Sr4Co6O13 (Fmm2)

The starting structure is that of Ca4Al6O13 (I-43m), with Al replaced by Co, and Ca replaced by Sr.

Method
VASP relaxed the atoms and the lattice in PBE+U, with PBE PAW potentials (O, Co, Sr_sv), a 520 eV cutoff, Gaussian smearing of 0.05 eV, U = 3.32 eV on Co d and 4×4×4 k-points along the computed cell's own vectors. r2SCAN was run once at that geometry, with no U, from the same starting spins. The spins are collinear and spin–orbit coupling is left out, so no moment has an orbital part. An atom's moment is the part within a sphere round it, so the atoms' moments needn't add up to the cell's. In a test, such moments on V to Ni lay typically 0.2 to 0.4 μB from measured ordered moments. In a test, a search of spin orders like the one below ended with antiparallel spins for three in four known antiferromagnets, and with parallel ones for seven in eight ferromagnets.

Computing times, on virtual CPUs of a shared Intel Xeon server
Method | k-points | Work | Runs | Total CPU time
PBE+U (VASP) | 4×4×4 | 1 cell of 23 atoms, relaxed | 22 | 25 h
r2SCAN (VASP) | 4×4×4 | 1 cell of 23 atoms, fixed geometry | 1 | 2.7 h
A total includes any relaxation, mostly from another method's geometry, and further runs for band edges, spin states, other properties or references, whose cells and meshes can differ.

The PBE+U formation energy is against the pure elements, each relaxed by the same method but with no U on Co. It includes the fitted corrections of Wang et al. (2021) that the Materials Project uses: −0.687 eV for each O and −1.638 eV for each Co. In a test on known compounds, such values lay typically 0.05 eV per atom from measured enthalpies, and over 0.18 in one case of ten. It doesn't show whether the crystal is stable against other compounds.

Structure
The crystal is orthorhombic (Fmm2). Its 23-atom cell in POSCAR format:
Sr4Co6O13
1.0
-4.6166 4.6166 4.6391
4.6166 -4.6166 4.6391
4.6317 4.6317 -4.6391
O Co Sr
13 6 4
Direct
0.0018 0.0018 0
0.591 0.3273 0.591
0.6657 0.2605 0.26
0.267 0.267 0.6753
0.7372 0.4072 0
0.0005 0.4056 0.74
0 0.7363 0.409
0.3273 0.591 0.591
0.5917 0.5917 0.3247
0.4072 0.7372 0
0.2605 0.6657 0.26
0.4056 0.0005 0.74
0.7363 0 0.409
0.7482 0.2482 0.5
0.7507 0.5009 0.2492
0.2517 0.5015 0.7508
0.5009 0.7507 0.2492
0.5015 0.2517 0.7508
0.2482 0.7482 0.5
0.0023 0.6786 0
0.6786 0.0023 0
0.0048 0.0048 0.6835
0.3213 0.3213 0.3165

Spin moments in μB, in the same order of atoms:
PBE+U: 0.00 0.02 0.31 0.00 0.00 0.31 −0.02 −0.02 0.00 0.00 −0.31 −0.31 0.02 2.95 2.88 2.88 −2.88 −2.88 −2.95 0.00 0.00 0.00 0.00
r2SCAN: 0.00 0.03 0.34 0.00 0.00 0.34 −0.03 −0.03 0.00 0.00 −0.34 −0.34 0.03 2.85 2.76 2.76 −2.76 −2.76 −2.85 0.00 0.00 0.00 0.00

Results
Property | Method and value
Net spin moment of the 23-atom cell | PBE+U gives 0.00 μB, r2SCAN gives 0.00 μB
Formation energy | PBE+U gives −1.927 eV/atom
Volume | PBE+U gives 17.25 Å³ per atom

In PBE+U the state given has antiparallel spins that cancel, and a gap at the computed k-points. Its spins started with sizes of 4 μB on Co. The crystal was first relaxed from a start with parallel spins, and two other patterns of signs were then tried at that geometry. The lower lay 74 meV per atom of Co below the first state, so it was relaxed in its turn and is the one given. The first had parallel spins, with a net moment of 13.54 μB for this cell. An order that wasn't tried may lie lower. The same was done from low starting moments on Co, which ended 29 meV per atom higher, with up to 1.9 μB on Co. The relaxation kept the symmetry of the atoms and their starting spins. Any distortions of under 0.02 Å were then averaged out. The crystal started in the space group I-43m and ended in Fmm2. That change may belong to this one state at 0 K, and need not be seen in a sample.